Crystal record: Ag3Co5 (Pmm2)

This crystal was modelled from Rh3Co5 (Pmm2; itself made from Co by substitution) by replacing Rh by Ir, then replacing Ir by Ag.

How was it computed?
The geometry is from PBEsol (VASP, 500 eV cutoff) under symmetry constraints. Single-point runs followed with r2SCAN (VASP) and mTASK (VASP). Values from the machine-learned potential MACE-MPA-0 follow a separate relaxation.

Computing times, on virtual CPUs of a shared Intel Xeon server
Method | k-points | One run
PBEsol (VASP) | 15×5×9 | not given
r2SCAN (VASP) | 15×5×9 | not given
mTASK (VASP) | 15×5×9 | not given
MACE-MPA-0 | n/a | under 1 s on 1 CPU
PBEsol+DMFT (w2dynamics) | 14×8×4 | 17 min on 16 CPUs
One run is the wall time to compute the 8-atom cell from scratch, at fixed geometry with those k-points, plus any analysis of its bands, orbitals and charges, which differs between methods. DMFT's k-points and times are for primitive cells, which can have fewer atoms, and one run covers its bands and all the iterations of its loop.

mTASK is a more strongly nonlocal form of the meta-GGA TASK, made for the gaps of low-dimensional materials. The density of states is a broadened average over interpolated bands, and can be 20% or more from the value at the Fermi level itself. The spins were started parallel, and another order may lie lower.

Where are the atoms?
Orthorhombic, Pmm2 (No. 25), with a = 2.617 Å, b = 8.491 Å, c = 4.638 Å
Co 1c (1/2, 0, 0.683), 2g (0, 0.231, 0.846), 1a (0, 0, 0.131), 1b (0, 1/2, 0.148)
Ag 1d (1/2, 1/2, 0.670), 2h (1/2, 0.243, 0.338)

What does the calculation predict?
Property | Method and value
Formation energy (eV/atom) | PBEsol gives 0.393, MACE-MPA-0 gives 0.393
Spin moment per atom (μB) | PBEsol gives 1.05, r2SCAN gives 1.17, mTASK gives 1.24
Volume per atom (Å³) | PBEsol gives 12.88, MACE-MPA-0 gives 13.71
Bulk modulus (GPa) | MACE-MPA-0 gives 133
Density of states at E_F (states/eV per atom) | PBEsol gives 0.98, r2SCAN gives 0.69, mTASK gives 0.57

It has no band gap in PBEsol, and the states at the Fermi level are mainly Co d. Dynamical mean-field theory (PBEsol+DMFT in w2dynamics; U = 7.3 eV and J = 0.88 eV on Co d) describes the paramagnet at 600 K. Such results depend on U and J. The paramagnet is a metal whose quasiparticles are damped, so its mass enhancement is rough. It has a mass enhancement of 4.5 and unscreened d moments of up to 1.6 μB.

What is known of its stability?
At 0 K, MACE-MPA-0 finds it unstable, with imaginary vibration in a supercell of 64 atoms (down to 60i cm⁻¹). In PBEsol it is unstable against its elements.